Monoclinic Ta3MoIr8Co4 from first principles

Ta3MoIr8Co4 was modelled from WIr2Co (Ama2) by replacing W by Ta, then replacing 25% of the Ta by Mo in an ordered pattern.

How was it computed?
We optimised the atoms and lattice with plane-wave r2SCAN, keeping the symmetry. For comparison we relaxed it with the hybrid HSE06 and PBEsol.

Computing times, on virtual CPUs of a shared AMD EPYC server
Method | k-points | One run
r2SCAN | 7×7×7 | 3 min on 4 CPUs
PBEsol | 7×7×7 | 2 min on 4 CPUs
r2SCAN+rVV10 | 7×7×7 | 3.1 min on 8 CPUs
HSE06 | 7×7×7 | 3.7 min on 16 CPUs
One run is the wall time to compute the 16-atom cell from scratch, at fixed geometry with those k-points, plus any analysis of its bands, orbitals and charges, which differs between methods.

The properties listed below are for a state with no moment on Co. HSE06 tends to make a metal's bands too wide and its moments too large, so a GGA is often nearer to measurement. The density of states is a broadened average over interpolated bands, and can be 20% or more from the value at the Fermi level itself.

Where are the atoms?
The crystal is monoclinic, Cm (No. 8), with a = 10.852 Å, b = 8.700 Å, c = 5.395 Å, β = 119.8°. Its sites are Co 2a (0.5454, 0, 0.168), 2a (0.0499, 0, 0.168), 4b (0.2041, 0.247, 0.322); Mo 2a (0.2898, 0, 0.163); Ta 2a (0.7896, 0, 0.163), 4b (0.4597, 0.250, 0.831); Ir 2a (0.7859, 0, 0.643), 2a (0.2862, 0, 0.642), 4b (0.4620, 0.249, 0.320), 2a (0.5427, 0, 0.652), 2a (0.0446, 0, 0.656), 4b (0.2073, 0.248, 0.821).

What does the calculation predict?
Method | Formation energy (eV/atom) | Volume per atom (Å³) | Density of states within 0.4 eV of E_F (states/eV per atom)
r2SCAN | −0.420 | 13.82 | 0.58
HSE06 | −0.354 | 13.65 | 0.41
PBEsol | −0.461 | 13.66 | 0.63

It has no band gap in r2SCAN, and the states at the Fermi level are mainly Co d and Ir d. It has none in HSE06 either.

What is known of its stability?
At 0 K, the machine-learned potential MACE-MPA-0 finds no imaginary vibration in a supercell of 32 atoms. Its r2SCAN energy of mixing from TaIr2Co and MoIr2Co in the Ama2 structure is −6 meV/atom.